Relaxed structures: Bi2O2Se

In Bi2O2Se, one Se atom in 5 was replaced by C or Si. All runs used one cell of 25 atoms, in which the atoms and the lattice relaxed.

C substituting for Se in Bi2O2Se (I4/mmm), 1 in 5, relaxed in HSE06:
25
Lattice="1.9286 -6.0195 -6.2681 -1.9286 6.0195 -6.2681 5.8416 2.024 -6.2681" pbc="T T T"
O 4.078 2.108 -15.891
O 5.856 0.028 -15.622
Se 3.854 -0.121 -12.539
Se 3.983 4.137 -12.539
C 3.676 6.169 -12.539
Bi 1.813 -1.879 -10.76
Bi 2.04 6.212 -10.838
Bi 5.72 -1.788 -10.704
Bi 1.896 2.273 -10.582
O 1.63 0.055 -9.781
O 3.93 -2.033 -9.528
O 5.856 0.028 -9.456
O 0.03 2.121 -9.43
O 2.001 3.987 -9.281
O 4.078 2.108 -9.186
Bi 0.003 0.128 -8.382
Bi 3.824 -3.747 -8.227
Bi 3.792 4.232 -8.105
Bi 3.968 0.192 -7.971
Bi -0.116 4.14 -8.05
Se 2.185 -2.23 -6.271
Se 2.311 1.877 -6.271
Bi 0.003 0.128 -4.159
O 0.03 2.121 -3.111
O 1.63 0.055 -2.76

C substituting for Se in Bi2O2Se (I4/mmm), 1 in 5, relaxed in PBEsol:
25
Lattice="1.924 -5.9851 -6.1732 -1.924 5.9851 -6.1732 5.734 1.9823 -6.1732" pbc="T T T"
O 3.879 2.099 -15.519
O 5.746 0.041 -15.372
Se 3.792 0.008 -12.349
Se 3.921 3.923 -12.349
C 3.623 5.931 -12.349
Bi 1.805 -1.899 -10.611
Bi 1.903 6.049 -10.635
Bi 5.685 -1.834 -10.52
Bi 1.951 2.17 -10.481
O 1.674 0.071 -9.59
O 3.904 -1.953 -9.252
O 5.746 0.041 -9.325
O 0 2.107 -9.262
O 1.98 4.032 -9.273
O 3.879 2.099 -9.178
Bi 0.029 0.118 -8.114
Bi 3.875 -3.815 -8.044
Bi 3.761 4.151 -8.005
Bi 3.827 0.064 -7.89
Bi -0.119 4.086 -7.914
Se 2.08 -1.949 -6.176
Se 2.141 1.932 -6.176
Bi 0.029 0.118 -4.238
O 0 2.107 -3.09
O 1.674 0.071 -2.762

C substituting for Se in Bi2O2Se (I4/mmm), 1 in 5, relaxed in r2SCAN:
25
Lattice="1.9351 -6.0201 -6.2666 -1.9351 6.0201 -6.2666 5.8234 2.0121 -6.2666" pbc="T T T"
O 4.013 2.099 -15.828
O 5.837 0.032 -15.612
Se 3.837 -0.089 -12.536
Se 3.981 4.092 -12.536
C 3.667 6.136 -12.536
Bi 1.823 -1.881 -10.757
Bi 1.998 6.17 -10.82
Bi 5.737 -1.811 -10.69
Bi 1.919 2.239 -10.589
O 1.65 0.064 -9.752
O 3.935 -2.015 -9.489
O 5.837 0.032 -9.459
O 0.016 2.114 -9.417
O 2 4.005 -9.316
O 4.013 2.099 -9.243
Bi 0.006 0.119 -8.33
Bi 3.854 -3.781 -8.216
Bi 3.802 4.209 -8.115
Bi 3.934 0.15 -7.984
Bi -0.112 4.139 -8.048
Se 2.154 -2.152 -6.269
Se 2.274 1.891 -6.269
Bi 0.006 0.119 -4.208
O 0.016 2.114 -3.122
O 1.65 0.064 -2.786

C substituting for Se in Bi2O2Se (I4/mmm), 1 in 5, relaxed in HISS:
25
Lattice="1.906 -5.9958 -6.2372 -1.906 5.9958 -6.2372 5.8528 2.0415 -6.2372" pbc="T T T"
O 4.142 2.127 -15.854
O 5.867 0.029 -15.553
Se 3.881 -0.099 -12.477
Se 3.986 4.17 -12.477
C 3.67 6.187 -12.477
Bi 2.076 6.235 -10.791
Bi 1.799 -1.881 -10.7
Bi 5.69 -1.747 -10.66
Bi 1.882 2.286 -10.528
O 1.606 0.037 -9.75
O 3.918 -2.035 -9.51
O 5.867 0.029 -9.401
O 0.06 2.121 -9.378
O 2.012 3.96 -9.207
O 4.142 2.127 -9.1
Bi 0.008 0.133 -8.36
Bi 3.789 -3.71 -8.189
Bi 3.784 4.249 -8.057
Bi -0.107 4.114 -8.017
Bi 3.982 0.239 -7.926
Se 2.188 -2.255 -6.24
Se 2.309 1.878 -6.24
Bi 0.008 0.133 -4.12
O 0.06 2.121 -3.102
O 1.606 0.037 -2.729

Si substituting for Se in Bi2O2Se (I4/mmm), 1 in 5, spin-polarized, relaxed in HSE06:
{"group": "I4/m", "cell": {"a": 8.632, "c": 12.461}, "sites": [["Bi", "4e", 0, 0, 0.3522], ["Bi", "16i", 0.097, 0.7029, 0.149], ["O", "4d", 0, 0.5, 0.25], ["O", "16i", 0.1005, 0.1992, 0.2526], ["Se", "8h", 0.1052, 0.6966, 0.5], ["Si", "2a", 0, 0, 0]]}

Si substituting for Se in Bi2O2Se (I4/mmm), 1 in 5, spin-polarized, relaxed in PBEsol:
{"group": "I4/m", "cell": {"a": 8.636, "c": 12.292}, "sites": [["Bi", "4e", 0, 0, 0.354], ["Bi", "16i", 0.0979, 0.7022, 0.1465], ["O", "4d", 0, 0.5, 0.25], ["O", "16i", 0.1007, 0.1997, 0.2517], ["Se", "8h", 0.1013, 0.6976, 0.5], ["Si", "2a", 0, 0, 0]]}

Si substituting for Se in Bi2O2Se (I4/mmm), 1 in 5, spin-polarized, relaxed in r2SCAN:
{"group": "I4/m", "cell": {"a": 8.673, "c": 12.479}, "sites": [["Bi", "4e", 0, 0, 0.3525], ["Bi", "16i", 0.0971, 0.7029, 0.1487], ["O", "4d", 0, 0.5, 0.25], ["O", "16i", 0.1006, 0.1994, 0.2523], ["Se", "8h", 0.1042, 0.697, 0.5], ["Si", "2a", 0, 0, 0]]}

Si substituting for Se in Bi2O2Se (I4/mmm), 1 in 5, spin-polarized, relaxed in HISS:
{"group": "I4/m", "cell": {"a": 8.594, "c": 12.415}, "sites": [["Bi", "4e", 0, 0, 0.352], ["Bi", "16i", 0.097, 0.7028, 0.1495], ["O", "4d", 0, 0.5, 0.25], ["O", "16i", 0.1005, 0.1994, 0.2527], ["Se", "8h", 0.1047, 0.6965, 0.5], ["Si", "2a", 0, 0, 0]]}
